Relaxed structures: CaWO4

In CaWO4, every O atom was replaced by S or Se. Each began in the structure of CaWO4, and the atoms and the lattice relaxed within its symmetry.

CaWS4 (I41/a), relaxed in PBEsol (VASP):
{"group": "I4_1/a", "origin": 2, "cell": {"a": 6.143, "c": 14.857}, "sites": [["Ca", "4b", 0, 0.25, 0.625], ["S", "16f", 0.1367, 0.0156, 0.7936], ["W", "4a", 0, 0.25, 0.125]]}
